Relaxed structures: ZnSn2O5

Films of ZnSn2O5 with (001) faces were cut to different thicknesses. Each has the bulk's composition, and bare surfaces. Indices refer to the conventional cell of the ordered crystal (Cmcm). The in-plane lattice was held at the bulk's, and all atoms relaxed.

ZnSn2O5 (Cmcm), relaxed in PBEsol (VASP):
{"group": "Cmcm", "cell": {"a": 3.952, "b": 10.382, "c": 10.28}, "sites": [["O", "4c", 0, 0.2258, 0.25], ["O", "8f", 0, 0.0515, 0.614], ["O", "8f", 0, 0.3059, 0.5617], ["Sn", "8f", 0, 0.1364, 0.067], ["Zn", "4c", 0, 0.1836, 0.75]]}

The (001) surface of ZnSn2O5 (Cmcm), 5.1 Å film, relaxed in PBEsol (VASP):
8
Lattice="5.5542 -0.0004 0 -1.4059 3.6937 0 0 0 16.8719" pbc="T T F"
O 3.065 1.166 6.558
Sn 2.9 3.218 6.779
O 0.528 0.201 6.859
Zn 1.573 0.599 8.436
O 1.767 2.787 8.436
O 0.528 0.201 10.013
Sn 2.9 3.218 10.092
O 3.065 1.166 10.314

The (001) surface of ZnSn2O5 (Cmcm), 10.3 Å film, relaxed in PBEsol (VASP):
16
Lattice="5.5542 -0.0004 0 -1.4059 3.6937 0 0 0 22.0124" pbc="T T F"
O 0.739 0.281 6.684
O 3.299 1.256 6.86
Sn 3.153 3.314 7.044
Zn 1.793 0.682 8.238
O 1.907 2.84 8.577
O 0.446 0.17 9.728
Sn 2.814 3.185 10.441
O 3.026 1.152 10.456
Sn 1.335 0.508 11.571
O 1.123 2.542 11.556
O 3.702 3.524 12.284
O 2.241 0.853 13.435
Zn 2.356 3.011 13.774
Sn 0.996 0.379 14.969
O 0.85 2.438 15.153
O 3.41 3.412 15.329

The (001) surface of ZnSn2O5 (Cmcm), 15.4 Å film, relaxed in PBEsol (VASP):
24
Lattice="5.5542 -0.0004 0 -1.4059 3.6937 0 0 0 27.1529" pbc="T T F"
O 0.622 0.237 6.683
O 3.16 1.203 6.805
Sn 3.024 3.265 6.978
Zn 1.676 0.638 8.249
O 1.833 2.812 8.556
O 0.436 0.166 9.763
Sn 2.773 3.17 10.387
O 2.954 1.124 10.469
Sn 1.291 0.492 11.67
O 1.121 2.541 11.66
O 3.635 3.498 12.198
O 2.15 0.818 13.576
Zn 2.311 2.994 13.576
O 3.635 3.498 14.955
Sn 1.291 0.492 15.483
O 1.121 2.541 15.493
O 2.954 1.124 16.684
Sn 2.773 3.17 16.766
O 0.436 0.166 17.39
O 1.833 2.812 18.597
Zn 1.676 0.638 18.904
Sn 3.024 3.265 20.175
O 3.16 1.203 20.348
O 0.622 0.237 20.47
